Relaxed structures: VSe

In VSe, every Se atom was replaced by P or S. Each began in the structure of VSe, and the atoms and the lattice relaxed within its symmetry.

VS (Cmcm), unstable to distortion according to a learned potential, relaxed in PBEsol (GPAW):
{"group": "Cmcm", "cell": {"a": 3.132, "b": 5.419, "c": 6.075}, "sites": [["S", "4c", 0, 0.3335, 0.75], ["V", "4a", 0, 0, 0]]}
